Relaxed structures from a DFT study of Cd on C's site in SiC (F-43m)

They can include metastable forms, forms that only their symmetry keeps from distorting, and reference structures, such as a clean host or a free molecule. Many lattices were held, and may come from another functional.

A supercell with the defect (31 C, 1 Cd and 32 Si atoms, charge +4), relaxed in r2SCAN:
64
Lattice="0 8.7081 0 -8.7081 0 0 0 0 8.7081" pbc="T T T"
Si -4.328 0.003 0.002
Si -2.204 2.176 0.002
Si -8.707 4.381 0.002
Si -6.533 6.506 0.002
Cd -7.62 1.09 1.09
C -3.266 1.09 1.089
C -5.417 3.293 1.103
C -1.115 3.293 1.074
C -7.62 5.444 1.089
C -3.266 5.444 1.089
C -5.417 7.595 1.074
C -1.115 7.595 1.103
Si -2.204 0.003 2.175
Si -4.328 2.176 2.175
Si -6.533 4.381 2.175
Si -2.214 4.392 2.198
Si -8.707 6.506 2.175
Si -4.318 6.496 2.198
Si -0.294 2.471 2.47
Si -6.239 8.416 2.47
C -5.417 1.104 3.292
C -1.115 1.075 3.292
C -7.606 3.293 3.292
C -3.27 3.269 3.268
C -5.441 5.44 3.268
C -1.091 5.447 3.268
C -7.634 7.595 3.292
C -3.262 7.618 3.268
Si -8.707 0.003 4.381
Si -6.533 2.176 4.38
Si -2.214 2.2 4.391
Si -4.35 4.36 4.359
Si -0.022 4.392 4.39
Si -6.51 6.496 4.391
Si -2.182 6.527 4.359
Si -4.318 8.688 4.39
C -7.62 1.09 5.443
C -3.266 1.09 5.443
C -5.441 3.269 5.439
C -1.091 3.269 5.446
C -7.62 5.444 5.443
C -3.266 5.444 5.443
C -5.44 7.618 5.446
C -1.091 7.618 5.439
Si -6.533 0.003 6.505
Si -8.707 2.176 6.505
Si -4.318 2.2 6.495
Si -6.51 4.391 6.495
Si -2.182 4.36 6.526
Si -4.35 6.527 6.526
Si -0.022 6.496 6.495
Si -2.214 8.688 6.495
C -5.417 1.075 7.594
C -1.115 1.104 7.594
C -7.634 3.293 7.594
C -3.262 3.269 7.617
C -5.441 5.447 7.617
C -1.091 5.44 7.617
C -7.606 7.595 7.594
C -3.27 7.618 7.617
Si -6.239 2.471 8.416
Si -0.292 8.417 8.416
Si -4.318 4.391 8.687
Si -2.214 6.496 8.687

A supercell with the defect (107 C, 1 Cd and 108 Si atoms, charge +4), relaxed in r2SCAN:
216
Lattice="0 13.0622 0 -13.0622 0 0 0 0 13.0622" pbc="T T T"
Si -8.665 0 0
Si -2.22 2.178 0
Si -0.001 4.397 0
Si -10.885 10.842 0
Cd -11.97 1.092 1.085
C -7.611 1.088 1.089
C -3.275 1.088 1.089
C -9.767 3.295 1.101
C -5.443 3.269 1.089
C -1.12 3.297 1.076
C -11.974 5.452 1.089
C -7.604 5.459 1.097
C -3.282 5.459 1.08
C -9.794 7.62 1.089
C -5.443 7.619 1.088
C -1.092 7.62 1.089
C -11.974 9.788 1.089
C -7.603 9.78 1.08
C -3.282 9.78 1.097
C -9.765 11.943 1.076
C -1.12 11.942 1.101
C -5.443 11.97 1.089
Si -2.219 -0.001 2.178
Si -8.665 2.177 2.178
Si -4.367 2.181 2.181
Si -10.885 4.397 2.178
Si -6.522 4.36 2.182
Si -2.237 4.413 2.199
Si -8.702 6.54 2.182
Si -4.365 6.542 2.185
Si -0.005 6.545 2.182
Si -10.881 8.695 2.181
Si -6.52 8.697 2.185
Si -2.184 8.7 2.183
Si -8.649 10.826 2.199
Si -0.001 10.843 2.178
Si -4.363 10.879 2.183
Si -6.518 13.058 2.182
Si -0.299 2.476 2.476
Si -10.586 12.763 2.476
C -9.765 1.101 3.297
C -5.443 1.088 3.269
C -1.12 1.076 3.297
C -11.961 3.297 3.297
C -7.617 3.268 3.268
C -3.275 3.27 3.272
C -9.794 5.445 3.268
C -5.444 5.446 3.269
C -1.095 5.452 3.272
C -11.974 7.62 3.269
C -7.617 7.618 3.269
C -3.27 7.62 3.269
C -9.792 9.788 3.272
C -5.442 9.793 3.269
C -1.091 9.794 3.268
C -11.986 11.942 3.297
C -7.611 11.968 3.272
C -3.269 11.971 3.268
Si -0.001 -0.001 4.396
Si -10.885 2.178 4.397
Si -6.522 2.183 4.36
Si -2.236 2.196 4.413
Si -8.703 4.359 4.359
Si -4.367 4.367 4.368
Si -0.022 4.413 4.414
Si -10.88 6.54 4.36
Si -6.53 6.532 4.361
Si -2.191 6.544 4.368
Si -8.695 8.696 4.368
Si -4.356 8.707 4.361
Si -0.006 8.7 4.361
Si -10.866 10.826 4.413
Si -6.519 10.872 4.368
Si -2.182 10.88 4.359
Si -8.649 13.04 4.414
Si -4.363 13.057 4.361
C -9.795 3.268 5.446
C -5.444 3.268 5.447
C -7.62 5.442 5.443
C -3.269 5.446 5.446
C -9.794 7.619 5.447
C -5.443 7.619 5.445
C -1.092 7.62 5.447
C -7.617 9.793 5.446
C -3.266 9.796 5.443
C -5.442 11.97 5.447
C -1.091 11.971 5.446
C -11.974 1.088 5.452
C -7.603 1.097 5.459
C -3.282 1.08 5.46
C -1.095 3.27 5.452
C -11.965 5.459 5.459
C -11.982 9.78 5.46
C -9.792 11.967 5.452
Si -8.702 2.183 6.54
Si -4.364 2.183 6.542
Si -0.004 2.181 6.545
Si -10.88 4.36 6.54
Si -6.53 4.361 6.533
Si -2.191 4.367 6.544
Si -8.702 6.533 6.533
Si -4.358 6.535 6.536
Si -0.008 6.542 6.542
Si -10.879 8.698 6.542
Si -6.527 8.704 6.536
Si -2.184 8.707 6.533
Si -8.695 10.872 6.544
Si -4.356 10.878 6.533
Si -0.006 10.879 6.54
Si -10.881 13.058 6.545
Si -6.52 13.055 6.542
Si -2.184 13.057 6.54
C -9.794 1.088 7.62
C -5.443 1.09 7.62
C -1.092 1.088 7.62
C -11.974 3.269 7.62
C -7.616 3.268 7.619
C -3.269 3.268 7.621
C -9.794 5.446 7.619
C -5.443 5.444 7.62
C -1.092 5.446 7.621
C -11.973 7.619 7.62
C -7.619 7.619 7.62
C -3.267 7.619 7.62
C -9.794 9.793 7.621
C -5.443 9.795 7.62
C -1.092 9.793 7.619
C -11.974 11.97 7.62
C -7.617 11.97 7.621
C -3.27 11.97 7.619
Si -10.881 2.181 8.694
Si -6.521 2.183 8.698
Si -2.183 2.183 8.699
Si -8.694 4.368 8.695
Si -4.356 4.361 8.707
Si -0.005 4.36 8.7
Si -10.879 6.542 8.698
Si -6.527 6.535 8.704
Si -2.184 6.532 8.707
Si -8.702 8.707 8.707
Si -4.358 8.704 8.704
Si -0.008 8.697 8.697
Si -10.88 10.88 8.699
Si -6.53 10.878 8.707
Si -2.191 10.872 8.696
Si -8.702 13.057 8.7
Si -4.365 13.055 8.697
Si -0.005 13.058 8.695
C -11.974 1.088 9.788
C -7.604 1.081 9.781
C -3.282 1.097 9.78
C -9.791 3.271 9.788
C -5.442 3.268 9.794
C -1.091 3.268 9.794
C -7.616 5.446 9.794
C -3.266 5.442 9.797
C -11.982 5.459 9.781
C -9.794 7.62 9.794
C -5.443 7.619 9.796
C -1.092 7.618 9.794
C -11.965 9.78 9.78
C -7.62 9.796 9.797
C -3.269 9.793 9.794
C -9.794 11.972 9.794
C -5.444 11.97 9.794
C -1.095 11.968 9.788
Si -10.885 0 10.842
Si -8.648 2.198 10.825
Si -0.001 2.177 10.842
Si -10.864 4.414 10.825
Si -0.022 10.826 10.826
Si -2.237 13.04 10.826
Si -4.363 2.183 10.88
Si -6.518 4.368 10.872
Si -2.182 4.359 10.881
Si -8.694 6.544 10.872
Si -4.356 6.533 10.879
Si -0.005 6.54 10.879
Si -10.88 8.699 10.88
Si -6.53 8.707 10.879
Si -2.191 8.696 10.872
Si -8.703 10.881 10.881
Si -4.367 10.872 10.872
Si -6.522 13.057 10.879
C -9.767 1.077 11.944
C -1.12 1.101 11.943
C -11.986 3.295 11.944
C -11.961 11.943 11.943
C -5.443 1.088 11.971
C -7.611 3.271 11.968
C -3.269 3.268 11.972
C -5.442 5.446 11.971
C -1.091 5.445 11.971
C -9.791 5.451 11.968
C -11.974 7.62 11.971
C -7.616 7.62 11.971
C -3.269 7.619 11.971
C -9.795 9.794 11.972
C -5.444 9.793 11.971
C -1.095 9.788 11.969
C -7.617 11.972 11.971
C -3.275 11.967 11.969
Si -10.579 2.484 12.756
Si -0.299 12.763 12.763
Si -8.648 4.414 13.041
Si -2.236 10.826 13.043
Si -6.517 2.181 13.058
Si -4.363 4.36 13.057
Si -10.881 6.545 13.058
Si -6.521 6.542 13.056
Si -2.183 6.54 13.057
Si -8.702 8.699 13.057
Si -4.365 8.698 13.056
Si -0.004 8.695 13.058
Si -6.522 10.88 13.057
Si -4.367 13.058 13.058

A supercell with the defect (31 C, 1 Cd and 32 Si atoms, charge +4), relaxed in HSE06 with r2SCAN's correction to the forces for the k-mesh:
64
Lattice="0 8.6873 0 -8.6873 0 0 0 0 8.6873" pbc="T T T"
Si -4.318 0.001 0.005
Si -2.197 2.168 0.004
Si 0.001 4.37 0.005
Si -6.519 6.491 0.004
Cd -7.55 1.138 1.044
C -3.26 1.083 1.089
C -5.405 3.283 1.101
C -1.112 3.277 1.075
C -7.605 5.428 1.089
C -3.259 5.429 1.092
C -5.411 7.576 1.075
C -1.118 7.57 1.107
Si -2.199 -0.001 2.173
Si -4.318 2.167 2.171
Si -6.521 4.37 2.171
Si -2.207 4.377 2.194
Si -4.311 6.481 2.194
Si -0.001 6.489 2.173
Si -0.295 2.45 2.466
Si -6.238 8.393 2.466
C -5.412 1.097 3.283
C -1.119 1.066 3.291
C -7.591 3.276 3.283
C -3.264 3.256 3.263
C -5.432 5.424 3.263
C -1.092 5.428 3.264
C -7.622 7.569 3.291
C -3.26 7.596 3.264
Si -4.339 4.349 4.348
Si -2.178 6.51 4.35
Si -0.001 -0.001 4.371
Si -6.52 2.168 4.369
Si -2.209 2.189 4.381
Si -0.022 4.377 4.379
Si -6.499 6.479 4.381
Si -4.311 8.666 4.379
C -7.605 1.083 5.432
C -3.259 1.08 5.431
C -5.43 3.258 5.428
C -1.091 3.256 5.436
C -7.608 5.429 5.431
C -3.261 5.427 5.432
C -5.432 7.597 5.436
C -1.092 7.596 5.431
Si -6.521 0.001 6.49
Si -4.3 2.192 6.472
Si 0.001 2.167 6.49
Si -2.176 4.349 6.511
Si -6.496 4.388 6.472
Si -4.339 6.512 6.511
Si -0.022 6.482 6.484
Si -2.206 8.666 6.484
C -5.405 1.071 7.576
C -1.111 1.097 7.583
C -7.617 3.283 7.576
C -3.257 3.258 7.601
C -5.43 5.431 7.601
C -1.091 5.424 7.604
C -7.591 7.577 7.583
C -3.264 7.597 7.604
Si -6.175 2.512 8.346
Si -0.29 8.398 8.413
Si -4.3 4.388 8.667
Si -2.208 6.48 8.671

A supercell with the defect (31 C, 1 Cd and 32 Si atoms, charge +4), relaxed in HSE06 with r2SCAN's correction to the forces for the k-mesh:
64
Lattice="0 8.6873 0 -8.6873 0 0 0 0 8.6873" pbc="T T T"
Si -4.317 0.003 0.001
Si -2.197 2.171 0.001
Si -8.684 4.37 0.001
Si -6.517 6.491 0.001
Cd -7.602 1.085 1.087
C -3.259 1.085 1.087
C -5.405 3.282 1.101
C -1.112 3.282 1.072
C -7.602 5.429 1.087
C -3.259 5.429 1.087
C -5.405 7.575 1.072
C -1.112 7.575 1.101
Si -2.197 0.003 2.169
Si -4.317 2.171 2.169
Si -6.517 4.37 2.169
Si -2.208 4.381 2.191
Si -8.684 6.491 2.169
Si -4.306 6.48 2.191
Si -0.3 2.474 2.472
Si -6.213 8.387 2.472
C -5.405 1.1 3.284
C -1.112 1.07 3.284
C -7.588 3.282 3.284
C -3.262 3.259 3.261
C -5.428 5.426 3.261
C -1.089 5.432 3.261
C -7.617 7.575 3.284
C -3.256 7.598 3.261
Si -4.338 4.35 4.348
Si -2.176 6.511 4.348
Si -8.684 0.003 4.369
Si -6.517 2.171 4.369
Si -2.208 2.193 4.38
Si -0.019 4.381 4.38
Si -6.495 6.48 4.38
Si -4.306 8.668 4.38
C -7.602 1.085 5.431
C -3.259 1.085 5.431
C -5.428 3.259 5.428
C -1.089 3.259 5.433
C -7.602 5.429 5.431
C -3.259 5.429 5.431
C -5.428 7.598 5.433
C -1.089 7.598 5.428
Si -6.517 0.003 6.489
Si -8.684 2.171 6.489
Si -4.306 2.193 6.478
Si -2.176 4.35 6.51
Si -6.495 4.381 6.478
Si -4.338 6.511 6.51
Si -0.019 6.48 6.478
Si -2.208 8.668 6.478
C -5.405 1.07 7.577
C -1.112 1.1 7.577
C -7.617 3.282 7.577
C -3.256 3.259 7.6
C -5.428 5.432 7.6
C -1.089 5.426 7.6
C -7.588 7.575 7.577
C -3.262 7.598 7.6
Si -6.213 2.474 8.385
Si -0.3 8.387 8.385
Si -4.306 4.381 8.666
Si -2.208 6.48 8.666

A supercell with the defect (31 C, 1 Cd and 32 Si atoms, charge +4), relaxed in PBEsol with r2SCAN's correction to the forces for the k-mesh:
64
Lattice="0 8.7165 0 -8.7165 0 0 0 0 8.7165" pbc="T T T"
Si -4.331 0.003 0.001
Si -2.205 2.178 0.001
Si -8.714 4.386 0.001
Si -6.539 6.512 0.001
Cd -7.631 1.086 1.097
C -3.27 1.089 1.091
C -5.423 3.294 1.109
C -1.118 3.295 1.073
C -7.628 5.447 1.091
C -3.27 5.447 1.091
C -5.422 7.599 1.073
C -1.118 7.599 1.109
Si -2.205 0.003 2.177
Si -4.331 2.178 2.177
Si -6.539 4.386 2.177
Si -2.215 4.395 2.2
Si -8.714 6.512 2.177
Si -4.322 6.502 2.2
Si -0.298 2.478 2.476
Si -6.239 8.419 2.477
C -5.422 1.106 3.297
C -1.118 1.07 3.298
C -7.611 3.295 3.297
C -3.273 3.27 3.273
C -5.447 5.444 3.273
C -1.094 5.45 3.273
C -7.647 7.599 3.298
C -3.267 7.624 3.273
Si -8.714 0.003 4.385
Si -6.539 2.178 4.384
Si -2.215 2.201 4.394
Si -4.353 4.364 4.363
Si -0.021 4.395 4.394
Si -6.516 6.502 4.394
Si -2.184 6.533 4.363
Si -4.322 8.696 4.394
C -7.628 1.089 5.449
C -3.27 1.089 5.45
C -5.447 3.27 5.446
C -7.629 5.447 5.45
C -3.27 5.447 5.449
C -1.094 7.624 5.447
C -1.093 3.27 5.452
C -5.447 7.624 5.452
Si -6.539 0.003 6.511
Si -8.714 2.178 6.511
Si -4.323 2.202 6.502
Si -6.515 4.395 6.502
Si -2.184 4.364 6.532
Si -4.353 6.533 6.532
Si -0.021 6.502 6.501
Si -2.215 8.696 6.501
C -5.423 1.071 7.602
C -1.118 1.106 7.601
C -7.646 3.295 7.602
C -3.267 3.27 7.626
C -5.447 5.45 7.626
C -1.093 5.444 7.626
C -7.611 7.599 7.601
C -3.273 7.624 7.626
Si -6.244 2.473 8.423
Si -0.296 8.421 8.419
Si -4.323 4.395 8.694
Si -2.215 6.503 8.695
